Computed properties of MnPd2 (Fmmm)

MnPd2 was modelled from CrPt2 (I4/mmm) by replacing Pt by Pd, then replacing Cr by Mn.

How was it computed?
The geometry is from PBEsol (VASP, 500 eV cutoff) under symmetry constraints. Single-point runs followed with rMGGAC (VASP) and LDA (Quantum ESPRESSO). Values from r2SCAN (VASP) follow a separate relaxation.

Computing times, on virtual CPUs of a shared Intel Xeon server
Method | k-points | One run
PBEsol (VASP) | 10×10×10 | not given
LDA (Quantum ESPRESSO) | 10×10×10 | 4.4 min on 6 CPUs
r2SCAN (VASP) | 10×10×10 | not given
rMGGAC (VASP) | 10×10×10 | not given
One run is the wall time to compute the 6-atom cell from scratch, at fixed geometry with those k-points, plus any analysis of its bands, orbitals and charges, which differs between methods.

To within 0.02 Å, the relaxed crystal has the higher symmetry I4/mmm. In a test of crystals so near a higher symmetry, about one in twenty had stopped over 1 meV per atom short of its minimum. The formation energy's elemental references include antiferromagnetic fcc Mn. rMGGAC is the meta-GGA MGGAC with a revised correlation, which also depends on the kinetic energy density. The density of states is a broadened average over interpolated bands, and can be 20% or more from the value at the Fermi level itself. Bulk MnPd2 was computed with one antiparallel order, which can lower its symmetry. At its relaxed geometry under PBEsol, the parallel order ends about 315 meV per magnetic atom higher, and no other order was tried.

Where are the atoms?
The crystal is orthorhombic (Fmmm). Its 6-atom cell in fractional coordinates:
a, b, c = 3.909, 3.911, 5.86 Å; α, β, γ = 109.49°, 90°, 90°
Mn 0 0 0
Mn 0.5 0.5 0
Pd 0.5 0.8403 0.6807
Pd 0.5 0.1597 0.3193
Pd 0 0.3403 0.6807
Pd 0 0.6597 0.3193

What does the calculation predict?
Property | PBEsol | r2SCAN | rMGGAC | LDA
Formation energy (eV/atom) | −0.217 | −0.443 | n/a | n/a
Volume per atom (Å³) | 14.08 | 14.82 | n/a | n/a
Density of states within 0.4 eV of E_F (states/eV per atom) | 0.59 | 0.39 | 0.39 | 0.64

It has no band gap in PBEsol, and the states at the Fermi level are mainly Pd d and Mn d. The machine-learned potential SevenNet-0 has no result, as it relaxes the crystal to another structure.